Relaxed structures: TiTaGe2Si2

Films of TiTaGe2Si2 with (110) faces were cut to different thicknesses. Each has the bulk's composition, and bare surfaces. Indices refer to the conventional cell of the ordered crystal (F222). The in-plane lattice was held at the bulk's, and all atoms relaxed.

TiTaGe2Si2 (F222), relaxed in PBEsol (VASP):
{"group": "F222", "cell": {"a": 4.884, "b": 8.427, "c": 8.661}, "sites": [["Ge", "8i", 0.25, 0.0868, 0.25], ["Si", "8f", 0, 0.1562, 0], ["Ta", "4d", 0.25, 0.25, 0.75], ["Ti", "4b", 0, 0, 0.5]]}

The (110) surface of TiTaGe2Si2 (F222), 4.2 Å film, relaxed in PBEsol (VASP):
12
Lattice="4.8699 0 0 0 8.6608 0 0 0 16.4959" pbc="T T F"
Ge 4.181 5.362 6.726
Ge 1.976 6.903 6.818
Si 3.64 0.244 7.334
Si 1.234 3.373 7.253
Ti 1.217 0.818 7.609
Ta 3.644 2.787 7.76
Ta 0.033 7.118 8.736
Ti 2.46 5.148 8.887
Si 0.037 4.574 9.162
Si 2.443 7.704 9.243
Ge 1.701 2.573 9.678
Ge 4.366 1.031 9.77

The (110) surface of TiTaGe2Si2 (F222), 6.3 Å film, relaxed in PBEsol (VASP):
18
Lattice="4.8699 0 0 0 8.6608 0 0 0 18.6102" pbc="T T F"
Ge 0.037 6.601 6.329
Si 2.739 4.176 6.409
Ge 1.238 2.557 7.503
Ge 2.251 6.348 7.738
Si 3.681 8.29 7.741
Si 4.667 4.444 7.91
Ti 1.201 0.155 8.222
Ta 3.654 2.062 8.303
Ti 2.451 4.381 9.305
Ta 0.016 6.466 9.305
Ta 1.248 2.062 10.308
Ti 3.701 0.155 10.388
Si 0.235 4.444 10.7
Ge 2.651 6.348 10.873
Si 1.221 8.29 10.869
Ge 3.664 2.557 11.107
Si 2.163 4.176 12.201
Ge 4.865 6.601 12.281

The (110) surface of TiTaGe2Si2 (F222), 8.5 Å film, relaxed in PBEsol (VASP):
24
Lattice="4.8699 0 0 0 8.6608 0 0 0 20.7245" pbc="T T F"
Ge 4.681 6.679 6.531
Si 2.163 4.095 6.706
Ti 1.225 0.046 7.263
Ta 3.668 2.159 7.271
Si 4.785 4.425 7.794
Ge 2.342 6.401 7.767
Si 3.629 8.586 8.443
Ge 1.221 2.228 8.468
Ti 2.42 4.357 9.389
Ta 4.854 6.483 9.368
Si 1.308 8.657 9.92
Ge 3.705 2.18 9.958
Si 4.819 4.326 10.805
Ge 2.423 6.51 10.766
Ti 3.708 0.026 11.335
Ta 1.274 2.152 11.357
Si 2.499 4.256 12.281
Ge 0.036 6.558 12.257
Si 1.343 0.094 12.931
Ge 3.786 2.071 12.958
Ti 0.033 4.376 13.462
Ta 2.46 6.489 13.453
Si 3.965 8.425 14.018
Ge 1.447 2.349 14.193
